Relaxed structures: SrGeTeS6

Films of SrGeTeS6 with (11-20) faces were cut to different thicknesses. Each has the bulk's composition, and bare surfaces. The in-plane lattice was held at the bulk's, and all atoms relaxed.

SrGeTeS6 (P312), relaxed in PBE (Quantum ESPRESSO):
{"group": "P312", "cell": {"a": 6.331, "c": 6.622}, "sites": [["Ge", "1b", 0, 0, 0.5], ["S", "6l", 0.3179, 0.0384, 0.2794], ["Sr", "1c", "1/3", "2/3", 0], ["Te", "1f", "2/3", "1/3", 0.5]]}

The (11-20) surface of SrGeTeS6 (P312), 6.3 Å film, relaxed in PBE (Quantum ESPRESSO) (doubtful: the cells may differ in a second way, such as a distortion that only some of them made, so their differences needn't come from the stated change):
18
Lattice="6.6216 0 0 0 10.9654 0 0 0 18.7025" pbc="T T F"
S 1.013 4.055 6.427
S 2.081 0.357 6.824
S 0.984 7.666 7.332
Te 2.988 9.413 7.668
Ge 1.735 5.563 7.758
S 4.094 5.689 7.838
S 4.316 3.814 8.584
Sr 0.507 2.252 8.664
S 5.367 10.536 8.786
S 1.254 5.053 9.917
Sr 6.114 7.734 10.038
S 2.305 9.296 10.118
Ge 4.887 0.081 10.944
S 2.527 0.206 10.865
Te 3.633 3.931 11.035
S 5.637 2.183 11.371
S 4.541 5.839 11.879
S 5.609 9.538 12.276

The (11-20) surface of SrGeTeS6 (P312), 9.5 Å film, relaxed in PBE (Quantum ESPRESSO) (doubtful: the cells may differ in a second way, such as a distortion that only some of them made, so their differences needn't come from the stated change):
27
Lattice="6.6216 0 0 0 10.9654 0 0 0 21.8662" pbc="T T F"
S 1.801 5.889 6.252
S 1.149 0.04 6.617
S 0.573 7.291 7.002
Te 2.419 9.356 7.704
S 3.791 3.238 8.241
Ge 2.837 5.276 8.233
Sr 6.505 1.993 8.439
S 4.114 6.937 8.833
S 4.321 10.664 8.816
S 1.071 4.696 9.51
S 1.544 9.342 9.988
S 1.66 1.533 10.682
Te 3.311 3.34 10.933
Sr 0 6.958 10.933
Ge 3.311 10.705 10.933
S 4.961 1.533 11.184
S 5.077 9.342 11.878
S 5.551 4.696 12.356
S 2.508 6.937 13.033
S 2.3 10.664 13.05
Sr 0.117 1.993 13.428
S 2.83 3.238 13.625
Ge 3.785 5.276 13.634
Te 4.202 9.356 14.162
S 6.049 7.291 14.865
S 5.472 0.04 15.249
S 4.821 5.889 15.614

The (11-20) surface of SrGeTeS6 (P312), 12.7 Å film, relaxed in PBE (Quantum ESPRESSO) (doubtful: the cells may differ in a second way, such as a distortion that only some of them made, so their differences needn't come from the stated change):
36
Lattice="6.6216 0 0 0 10.9654 0 0 0 25.03" pbc="T T F"
S 0.489 3.994 5.901
S 1.51 0.317 6.335
S 0.439 7.613 6.678
Te 2.393 9.326 7.078
Ge 1.238 5.525 7.185
S 3.561 5.711 7.271
Sr 6.496 2.232 8.158
S 3.82 3.901 8.201
S 4.845 10.513 8.298
S 0.685 5.086 9.361
Sr 5.558 7.729 9.392
S 1.817 9.155 9.567
S 1.932 0.071 10.306
Ge 4.282 0.123 10.406
Te 2.944 4.133 10.623
S 5.015 2.186 10.84
S 3.964 6.069 11.288
S 5.06 9.521 11.731
S 1.562 4.038 13.299
S 2.657 0.586 13.742
S 1.606 7.668 14.19
Te 3.677 9.615 14.407
Ge 2.34 5.606 14.624
S 4.689 5.553 14.724
S 4.804 3.672 15.463
Sr 1.064 2.246 15.638
S 5.937 10.569 15.669
S 1.777 5.03 16.732
S 2.802 9.384 16.829
Sr 0.126 7.715 16.872
Ge 5.384 0.042 17.845
S 3.061 0.228 17.759
Te 4.229 3.844 17.952
S 6.183 2.13 18.352
S 5.111 5.8 18.695
S 6.133 9.477 19.129
